Relaxed structures: MnFe2Ni3

Films of MnFe2Ni3 with (110) faces were cut to different thicknesses. Each has the bulk's composition, and bare surfaces. Indices refer to the conventional cell of the ordered crystal (Pmmm). On the tetragonal axes of the simpler crystal in which Mn and Fe aren't told apart, (110) is of the type {101}. The in-plane lattice was held at the bulk's, and all atoms relaxed.

MnFe2Ni3 (Pmmm), spin-polarized, relaxed in PBEsol (VASP):
{"group": "Pmmm", "cell": {"a": 2.456, "b": 3.542, "c": 7.391}, "sites": [["Fe", "2q", 0, 0, 0.335], ["Mn", "1a", 0, 0, 0], ["Ni", "1h", 0.5, 0.5, 0.5], ["Ni", "2t", 0.5, 0.5, 0.1668]]}
